Computed properties of CrIr2Ni9 (P4/mmm)

This crystal was built from CrCo2Ni9 (P4/mmm) by replacing Co by Fe, then replacing Fe by Ir.

We optimised the atoms and lattice with plane-wave r2SCAN in our DFT code, keeping the symmetry. For comparison we relaxed it with the hybrid HSE06 (our DFT code) and PBEsol (our DFT code).

Computing times, on virtual CPUs of a shared AMD EPYC server
Method | k-points | One run
r2SCAN (our DFT code) | 9×9×3 | 86 s on 1 CPU
PBEsol (our DFT code) | 9×9×3 | 66 s on 1 CPU
OFR2 (VASP) | 9×9×3 | not given
r2SCAN (our DFT code, second run) | 9×9×3 | 83 s on 1 CPU
HSE06 (our DFT code) | 9×9×3 | 58 s on 16 CPUs
PBEsol+DMFT (w2dynamics) | 10×10×4 | not given
One run is the wall time to compute the 12-atom cell from scratch, at fixed geometry with those k-points, plus any analysis of its bands, orbitals and charges, which differs between methods. DMFT's k-points and times are for primitive cells, which can have fewer atoms, and one run covers its bands and all the iterations of its loop.

r2SCAN tends to overstate a metal's moments. HSE06 tends to make a metal's bands too wide and its moments too large, so a GGA is often nearer to measurement. The density of states is a broadened average over interpolated bands, and can be 20% or more from the value at the Fermi level itself. Bulk CrIr2Ni9 was computed with parallel spins. At its relaxed geometry under PBEsol, the lower of two antiparallel starts ends about 15 meV per magnetic atom higher, and no other order was tried. That test may not hold for r2SCAN, which finds much larger moments.

data_CrIr2Ni9
_symmetry_space_group_name_H-M 'P4/mmm'
_symmetry_Int_Tables_number 123
_cell_length_a 3.581
_cell_length_b 3.581
_cell_length_c 10.773
_cell_angle_alpha 90
_cell_angle_beta 90
_cell_angle_gamma 90
loop_
_atom_site_label
_atom_site_fract_x
_atom_site_fract_y
_atom_site_fract_z
Cr1 0 0 0
Ir1 0 0 0.3312
Ni1 0.5 0.5 0
Ni2 0 0.5 0.5
Ni3 0.5 0.5 0.3331
Ni4 0 0.5 0.1653

At 0 K, PBEsol finds no imaginary vibration at the zone centre, though HSE06 finds it unstable, with imaginary vibration at the zone centre (down to 300i cm⁻¹). In r2SCAN it is unstable against its elements.

Property | r2SCAN | HSE06 | PBEsol
Formation energy (eV/atom) | 0.046 | n/a | 0.040
Spin moment per atom (μB) | 0.95 | 1.21 | 0.19
Volume per atom (Å³) | 11.51 | n/a | 11.12
Bulk modulus (GPa) | 216 | n/a | 253
Density of states within 0.4 eV of E_F (states/eV per atom) | 1.17 | 0.39 | 1.61

It has no band gap in r2SCAN, and the states at the Fermi level are mainly Ni d. It has none in HSE06 either. Dynamical mean-field theory (PBEsol+DMFT in w2dynamics; U = 4.5 eV and J = 0.7 eV on Cr d; U = 8.5 eV and J = 0.93 eV on Ni d) describes the paramagnet at 600 K. Such results depend on U and J. The paramagnet is a metal whose carriers scatter off the localised d electrons of Cr, so no mass enhancement is given. It has unscreened d moments of up to 3.3 μB.